Relaxed structures: GeSb2Se2Te2

In GeSb2Se2Te2, one Te atom in 12 (next to 3 Ge and 3 Sb) was replaced by S, I or Bi. All runs used one cell of 42 atoms, in which the atoms and the lattice relaxed.

GeSb2Se2Te2 (Cm), relaxed in r2SCAN+rVV10:
{"group": "Cm", "cell": {"a": 7.13, "b": 4.115, "c": 27.295, "beta": 94.89}, "sites": [["Ge", "2a", 0.2119, 0, 0.6362], ["Ge", "2a", 0.2176, 0.5, 0.1532], ["Sb", "2a", 0.0065, 0, 0.0204], ["Sb", "2a", 0.2844, 0.5, 0.3515], ["Sb", "2a", 0.2903, 0, 0.869], ["Sb", "2a", 0.4953, 0, 0.4863], ["Se", "2a", 0.0653, 0, 0.1972], ["Se", "2a", 0.1403, 0, 0.4205], ["Se", "2a", 0.358, 0, 0.0761], ["Se", "2a", 0.4332, 0, 0.2972], ["Te", "2a", 0.0626, 0.5, 0.6897], ["Te", "2a", 0.1488, 0.5, 0.9462], ["Te", "2a", 0.3501, 0.5, 0.5525], ["Te", "2a", 0.4358, 0.5, 0.804]]}

S substituting for Te (next to 3 Ge and 3 Sb) in GeSb2Se2Te2 (Cm), 1 in 12, relaxed in r2SCAN+rVV10:
42
Lattice="-0.0001 7.0983 -0.0029 6.1471 3.5491 -0.0058 -2.0302 -1.1721 -27.2027" pbc="T T T"
Te 0.019 4.743 -25.732
Te 4.115 4.743 -25.733
Te 2.067 8.291 -25.733
Sb 0.017 0.012 -23.619
Sb 2.068 3.558 -23.622
Sb 4.118 7.11 -23.627
Te 2.069 5.927 -21.851
Te 0.02 2.378 -21.843
Te 4.119 2.378 -21.846
Te 2.059 1.221 -18.737
Te -0.017 4.722 -18.739
Te 4.136 4.721 -18.74
Ge 2.06 3.561 -17.271
Ge 0.016 7.102 -17.271
Ge 4.105 7.102 -17.275
Te 0.008 2.37 -15.079
Te 4.106 2.371 -15.082
S 2.055 5.919 -14.692
Sb 0.084 4.781 -13.292
Sb 4.036 4.778 -13.289
Sb 2.057 8.205 -13.289
Se -0.036 0.032 -11.494
Se 2.059 3.502 -11.497
Se 4.15 7.129 -11.494
Sb 0.009 2.374 -9.613
Sb 2.061 5.922 -9.581
Sb 4.109 9.468 -9.619
Se 0.027 4.748 -8.11
Se 4.091 4.75 -8.116
Se 2.061 8.266 -8.116
Se -0.003 0.002 -5.386
Se 2.049 3.546 -5.389
Se 4.1 7.1 -5.388
Ge 0.002 2.366 -4.18
Ge 4.099 2.368 -4.183
Ge 2.048 5.915 -4.188
Se 2.046 1.181 -2.08
Se -0.002 4.731 -2.081
Se 4.095 4.73 -2.083
Sb -0.001 -0.001 -0.55
Sb 2.047 3.549 -0.553
Sb 4.096 7.097 -0.559

S substituting for Te (next to 3 Ge and 3 Sb) in GeSb2Se2Te2 (Cm), 1 in 12, relaxed in rVV10:
42
Lattice="0.0002 7.2797 -0.0037 6.3046 3.64 -0.0074 -2.0768 -1.199 -27.159" pbc="T T T"
Te 0.025 4.867 -25.672
Te 4.226 4.867 -25.673
Te 2.125 8.506 -25.673
Sb 0.022 0.015 -23.494
Sb 2.126 3.651 -23.498
Sb 4.229 7.295 -23.503
Te 0.026 2.442 -21.707
Te 4.229 2.441 -21.71
Te 2.127 6.081 -21.717
Te 2.115 1.253 -18.793
Te -0.011 4.847 -18.794
Te 4.244 4.845 -18.797
Ge 2.117 3.661 -17.302
Ge 0.026 7.283 -17.302
Ge 4.209 7.283 -17.308
Te 0.009 2.432 -15.065
Te 4.212 2.432 -15.068
S 2.11 6.071 -14.709
Sb 0.095 4.908 -13.268
Sb 4.134 4.905 -13.268
Sb 2.113 8.407 -13.268
Se -0.038 0.036 -11.463
Se 2.113 3.589 -11.467
Se 4.261 7.313 -11.466
Sb 0.012 2.435 -9.521
Sb 2.116 6.075 -9.499
Sb 4.216 9.712 -9.528
Se 0.028 4.869 -8.007
Se 4.2 4.871 -8.014
Se 2.115 8.481 -8.014
Se -0.001 0.003 -5.499
Se 2.104 3.637 -5.502
Se 4.208 7.283 -5.502
Ge 0.005 2.429 -4.263
Ge 4.207 2.43 -4.267
Ge 2.103 6.067 -4.272
Se 2.097 1.211 -2.099
Se -0.002 4.852 -2.101
Se 4.198 4.851 -2.102
Sb 4.201 7.279 -0.556
Sb -0.001 -0.001 -0.545
Sb 2.1 3.64 -0.549

I substituting for Te (next to 3 Ge and 3 Sb) in GeSb2Se2Te2 (Cm), 1 in 12, relaxed in r2SCAN+rVV10:
42
Lattice="-0.0148 7.198 -0.0077 6.2114 3.5862 -0.0154 -2.0204 -1.1665 -27.0317" pbc="T T T"
Te 2.119 1.224 -25.625
Te 0.039 4.827 -25.625
Te 4.185 4.818 -25.632
Sb 4.179 7.217 -23.552
Sb 0.049 0.028 -23.536
Sb 2.114 3.624 -23.544
Te 0.043 2.427 -21.785
Te 4.189 2.419 -21.793
Te 2.109 6.022 -21.794
Te 0.03 4.822 -18.713
Te 4.152 4.815 -18.72
Te 2.086 8.395 -18.72
Ge 0.008 0.029 -17.268
Ge 2.095 3.587 -17.276
Ge 4.182 7.219 -17.282
I 2.081 6.006 -14.98
Te 0.019 2.413 -14.858
Te 4.164 2.405 -14.865
Sb 2.095 1.348 -13.012
Sb -0.109 4.742 -13
Sb 4.28 4.735 -13.02
Se 2.087 3.548 -11.353
Se 4.203 7.231 -11.368
Se -0.03 0.042 -11.345
Sb 0.02 2.408 -9.424
Sb 4.161 2.408 -9.432
Sb 2.079 6.005 -9.355
Se 0.034 4.824 -8.007
Se 4.135 4.807 -8.015
Se 2.07 8.384 -8.015
Se 2.071 3.597 -5.356
Se 4.136 7.193 -5.367
Se 0.005 0.003 -5.349
Ge 0.003 2.405 -4.165
Ge 2.07 6 -4.173
Ge 4.135 9.593 -4.18
Se -0.01 4.799 -2.09
Se 4.135 4.791 -2.097
Se 2.056 8.392 -2.097
Sb 0 0 -0.586
Sb 2.066 3.595 -0.593
Sb 4.131 7.19 -0.601

I substituting for Te (next to 3 Ge and 3 Sb) in GeSb2Se2Te2 (Cm), 1 in 12, relaxed in rVV10:
42
Lattice="-0.0136 7.3718 -0.0074 6.3638 3.6742 -0.0147 -2.072 -1.1963 -27.0421" pbc="T T T"
Te 2.168 1.252 -25.606
Te 0.038 4.942 -25.606
Te 4.285 4.934 -25.613
Sb 0.048 0.028 -23.45
Sb 2.165 3.71 -23.458
Sb 4.282 7.392 -23.467
Te 0.042 2.484 -21.688
Te 4.289 2.476 -21.695
Te 2.159 6.166 -21.698
Te 0.03 4.937 -18.81
Te 4.255 4.93 -18.817
Te 2.137 8.6 -18.817
Ge 0.007 0.03 -17.335
Ge 2.146 3.674 -17.342
Ge 4.284 7.393 -17.349
I 2.134 6.152 -15.03
Te 0.019 2.47 -14.91
Te 4.266 2.463 -14.917
Sb 2.145 1.387 -13.027
Sb 4.39 4.847 -13.035
Sb -0.116 4.853 -13.02
Se -0.017 0.034 -11.359
Se 2.138 3.65 -11.367
Se 4.292 7.398 -11.378
Sb 0.018 2.467 -9.358
Sb 4.263 2.464 -9.366
Sb 2.13 6.15 -9.281
Se 0.02 4.931 -7.919
Se 4.248 4.92 -7.928
Se 2.124 8.599 -7.928
Se 2.124 3.688 -5.457
Se -0.005 7.375 -5.457
Se 4.239 7.367 -5.467
Ge 4.24 9.827 -4.254
Ge 0.006 2.464 -4.239
Ge 2.123 6.146 -4.244
Se 2.12 1.223 -2.104
Se -0.011 4.914 -2.106
Se 4.236 4.906 -2.112
Sb -0.001 -0.001 -0.574
Sb 2.116 3.682 -0.582
Sb 4.232 7.363 -0.589

Bi substituting for Te (next to 3 Ge and 3 Sb) in GeSb2Se2Te2 (Cm), 1 in 12, relaxed in r2SCAN+rVV10:
42
Lattice="-0.0134 7.137 -0.0002 6.1606 3.5568 -0.0004 -2.0522 -1.1848 -27.059" pbc="T T T"
Te 2.054 1.187 -25.578
Te -0.009 4.758 -25.574
Te 4.105 4.75 -25.578
Sb 2.043 3.563 -23.473
Sb -0.018 7.133 -23.473
Sb 4.094 7.127 -23.472
Te -0.014 2.375 -21.704
Te 2.035 5.938 -21.7
Te 4.086 9.502 -21.704
Te 0.002 4.765 -18.693
Te 4.102 4.758 -18.698
Te 2.046 8.318 -18.698
Ge -0.008 0.007 -17.235
Ge 2.051 3.554 -17.235
Ge 4.105 7.133 -17.233
Bi 2.046 5.944 -15.074
Te 0.001 2.381 -14.984
Te 4.112 2.375 -14.985
Sb 0.032 4.781 -13.212
Sb 4.056 4.781 -13.212
Sb 2.044 8.267 -13.212
Se 2.042 3.66 -11.351
Se 0.066 7.083 -11.351
Se 4.01 7.079 -11.357
Sb 2.027 5.933 -9.626
Sb -0.018 2.368 -9.471
Sb 4.091 2.365 -9.472
Se 2.037 1.264 -8.02
Se -0.098 4.707 -8.024
Se 4.162 4.697 -8.02
Se 2.065 3.589 -5.346
Se 0.016 7.139 -5.346
Se 4.102 7.131 -5.344
Ge 0.013 2.39 -4.153
Ge 4.125 2.381 -4.153
Ge 2.061 5.953 -4.138
Se 2.063 1.191 -2.053
Se -0.004 4.761 -2.053
Se 4.112 4.756 -2.054
Sb 0.006 0.005 -0.533
Sb 2.056 3.567 -0.533
Sb 4.107 7.134 -0.537

Bi substituting for Te (next to 3 Ge and 3 Sb) in GeSb2Se2Te2 (Cm), 1 in 12, relaxed in rVV10:
42
Lattice="-0.0118 7.3161 -0.0009 6.3182 3.6478 -0.0017 -2.1004 -1.2127 -27.1696" pbc="T T T"
Te 2.112 1.221 -25.672
Te -0.005 4.879 -25.669
Te 4.216 4.873 -25.673
Sb 2.102 3.657 -23.512
Sb -0.01 7.315 -23.512
Sb 4.206 7.31 -23.512
Te -0.006 2.438 -21.73
Te 4.21 2.43 -21.731
Te 2.096 6.092 -21.724
Te 0.003 4.884 -18.856
Te 4.209 4.878 -18.863
Te 2.101 8.529 -18.863
Ge -0.004 0.007 -17.371
Ge 2.106 3.647 -17.372
Ge 4.21 7.313 -17.372
Bi 2.099 6.094 -15.135
Te 0.001 2.441 -15.034
Te 4.217 2.435 -15.035
Sb 0.034 4.901 -13.24
Sb 4.158 4.9 -13.241
Sb 2.095 8.474 -13.241
Se 2.1 3.742 -11.368
Se 0.063 7.271 -11.368
Se 4.127 7.265 -11.372
Sb 2.084 6.085 -9.58
Sb -0.015 2.429 -9.448
Sb 4.198 2.427 -9.449
Se 2.094 1.27 -7.978
Se -0.072 4.841 -7.982
Se 4.249 4.833 -7.979
Se 2.119 3.678 -5.464
Se 0.017 7.319 -5.464
Se 4.212 7.314 -5.463
Ge 0.015 2.45 -4.243
Ge 4.231 2.443 -4.244
Ge 2.115 6.103 -4.238
Se 2.115 1.221 -2.08
Se -0.004 4.88 -2.08
Se 4.217 4.876 -2.081
Sb 0.005 0.005 -0.537
Sb 2.109 3.657 -0.538
Sb 4.213 7.314 -0.544
